Relaxed structures: K3B6O10Cl

One point defect at a time was put into K3B6O10Cl: B vacancy (4-fold site); K vacancy. The perfect cell has 60 atoms. Its lattice was held, and the atoms relaxed.

K3B6O10Cl (R3m), relaxed in r2SCAN:
{"group": "R3m", "cell": {"a": 10.071, "c": 8.868}, "sites": [["B", "9b", 0.0321, 0.516, 0.2212], ["B", "9b", 0.1747, 0.0873, 0.6695], ["Cl", "3a", 0, 0, 0.2092], ["K", "9b", 0.0254, 0.5127, 0.6672], ["O", "3a", 0, 0, 0.661], ["O", "9b", 0.2211, 0.1105, 0.8264], ["O", "18c", 0.0994, 0.4319, 0.2578]]}

K3B6O10Cl (R3m), relaxed in r2SCAN+rVV10:
{"group": "R3m", "cell": {"a": 10.046, "c": 8.753}, "sites": [["B", "9b", 0.0308, 0.5154, 0.2218], ["B", "9b", 0.1743, 0.0871, 0.6691], ["Cl", "3a", 0, 0, 0.2112], ["K", "9b", 0.0249, 0.5124, 0.6659], ["O", "3a", 0, 0, 0.658], ["O", "9b", 0.2184, 0.1092, 0.8286], ["O", "18c", 0.0987, 0.4311, 0.2575]]}

A neutral B vacancy (4-fold site) in K3B6O10Cl (R3m), 60-atom cell, spin-polarized, relaxed in r2SCAN:
59
Lattice="0 0 -8.8679 -10.0712 0 0 -5.0356 8.7219 0" pbc="T T T"
B -6.353 3.668 -8.862
B -5.044 1.391 -8.816
B -3.726 3.673 -8.816
O -6.713 3.876 -7.47
O -5.039 1.001 -7.419
O -3.386 3.863 -7.419
Cl -0.053 0.03 -7.108
B -12.363 4.501 -6.896
B -7.799 4.503 -6.926
B -10.079 8.456 -6.896
O -11.256 3.769 -6.571
O -8.904 3.771 -6.604
O -12.44 5.828 -6.601
O -7.718 5.826 -6.604
O -11.267 7.86 -6.601
O -8.892 7.864 -6.571
O -10.076 5.817 -6.016
K -2.681 1.548 -5.897
K -7.376 1.56 -5.911
B -10.075 4.306 -5.924
K -5.039 5.608 -5.911
B -11.398 6.581 -5.909
B -8.767 6.572 -5.924
O -10.031 3.934 -4.506
O -8.423 6.72 -4.506
O -11.715 6.764 -4.515
Cl -5.062 2.922 -4.062
B -10.031 2.662 -3.962
B -12.813 7.397 -3.974
B -7.321 7.356 -3.962
O -11.297 2.249 -3.704
O -13.908 6.651 -3.657
O -12.714 8.72 -3.657
O -7.596 8.659 -3.704
O -8.893 2.029 -3.637
O -6.204 6.687 -3.637
O -15.027 8.676 -3.072
B -8.777 0.716 -2.946
K -7.689 4.439 -2.949
K -12.432 4.509 -2.889
B -5.008 7.243 -2.946
K -10.121 8.512 -2.889
O -8.374 0.949 -1.56
O -5.009 6.778 -1.56
O -1.535 0.886 -1.085
Cl -10.072 5.815 -1.114
B -7.305 1.584 -1.005
B -5.024 5.535 -1.005
B -2.713 1.567 -0.826
O -7.384 2.911 -0.693
O -6.214 4.939 -0.693
O -6.206 0.856 -0.64
O -3.858 0.855 -0.616
O -2.67 2.914 -0.616
O -3.845 4.947 -0.64
K -10.027 2.752 -0.056
K -7.396 7.308 -0.056
O -5.037 2.908 -0.045
K -12.819 7.401 -0.011

A neutral B vacancy (4-fold site) in K3B6O10Cl (R3m), 60-atom cell, spin-polarized, relaxed in PBEsol:
59
Lattice="0 0 -8.9116 -10.0622 0 0 -5.0311 8.7142 0" pbc="T T T"
B -5.032 1.388 -8.823
B -3.718 3.664 -8.823
Cl -0.347 0.2 -7.509
O -6.712 3.875 -7.53
O -5.092 1.029 -7.411
O -3.437 3.895 -7.411
B -7.805 4.506 -6.996
B -12.38 4.511 -6.901
B -10.097 8.466 -6.901
O -8.913 3.767 -6.68
O -7.719 5.835 -6.68
O -11.27 3.77 -6.599
O -12.453 5.842 -6.6
O -11.286 7.864 -6.6
O -8.9 7.875 -6.599
O -10.071 5.814 -6.067
B -10.074 4.302 -5.972
B -8.763 6.573 -5.972
K -7.31 1.624 -5.892
K -2.734 1.578 -5.852
K -5.061 5.519 -5.892
B -11.386 6.574 -5.916
O -9.985 3.924 -4.559
O -8.391 6.685 -4.559
O -11.661 6.733 -4.512
Cl -5.1 2.945 -4.082
B -10.019 2.643 -4
B -12.766 7.37 -3.984
B -7.298 7.355 -4
O -8.859 2.02 -3.673
O -11.277 2.244 -3.742
O -13.871 6.619 -3.689
O -6.179 6.662 -3.673
O -7.582 8.644 -3.742
O -12.667 8.703 -3.689
O -14.977 8.647 -3.141
B -8.741 0.71 -2.981
K -7.686 4.438 -2.962
B -4.986 7.215 -2.981
K -12.443 4.433 -2.883
K -10.061 8.559 -2.883
O -8.342 0.928 -1.59
O -4.975 6.76 -1.59
Cl -10.097 5.83 -1.212
B -7.28 1.57 -1.02
B -4.999 5.519 -1.02
O -1.462 0.844 -0.82
O -7.368 2.904 -0.717
O -6.199 4.929 -0.717
O -6.18 0.843 -0.636
B -2.637 1.523 -0.613
O -3.82 4.93 -0.636
O -3.826 0.833 -0.505
O -2.634 2.897 -0.505
K -10.014 2.875 -0.153
K -7.497 7.235 -0.153
O -5.027 2.902 -0.037
B -6.337 3.659 -0.009
K -12.774 7.375 -0.042

A neutral B vacancy (4-fold site) in K3B6O10Cl (R3m), 60-atom cell, spin-polarized, relaxed in r2SCAN+rVV10:
59
Lattice="0 0 -8.7534 -10.0462 0 0 -5.0231 8.7002 0" pbc="T T T"
B -6.335 3.658 -8.752
B -5.027 1.388 -8.719
B -3.716 3.659 -8.719
O -6.675 3.854 -7.355
O -5.013 1.014 -7.319
O -3.384 3.834 -7.319
Cl -0.035 0.02 -6.984
B -12.334 4.48 -6.81
B -7.766 4.484 -6.823
B -10.046 8.442 -6.81
O -11.225 3.75 -6.492
O -8.873 3.752 -6.506
O -12.412 5.809 -6.524
O -7.685 5.808 -6.506
O -11.236 7.844 -6.524
O -8.86 7.846 -6.492
O -10.048 5.801 -5.953
K -2.663 1.538 -5.817
K -7.356 1.551 -5.847
B -10.049 4.295 -5.843
K -5.021 5.595 -5.847
B -11.366 6.562 -5.839
B -8.744 6.555 -5.843
O -10.024 3.942 -4.421
O -11.676 6.741 -4.443
O -8.426 6.71 -4.421
Cl -5.041 2.91 -3.983
B -10.015 2.665 -3.89
B -7.315 7.341 -3.89
B -12.78 7.378 -3.919
O -7.661 0.002 -3.609
O -8.868 2.035 -3.59
O -11.274 2.24 -3.617
O -3.832 6.634 -3.609
O -6.196 6.662 -3.59
O -7.576 8.644 -3.617
O -15.002 8.661 -3.063
B -8.762 0.722 -2.908
K -7.672 4.43 -2.925
K -12.398 4.506 -2.866
B -5.006 7.228 -2.908
K -10.101 8.484 -2.866
O -8.382 0.937 -1.517
O -5.003 6.79 -1.517
O -1.521 0.878 -1.11
Cl -10.045 5.8 -1.076
B -7.301 1.575 -0.988
B -5.015 5.535 -0.988
B -2.701 1.559 -0.857
O -7.376 2.905 -0.687
O -6.204 4.935 -0.687
O -6.197 0.848 -0.64
O -3.846 0.848 -0.64
O -2.658 2.907 -0.64
O -3.833 4.943 -0.64
K -10.009 2.74 -0.06
O -5.023 2.9 -0.076
K -7.377 7.299 -0.06
K -12.779 7.378 -0.018
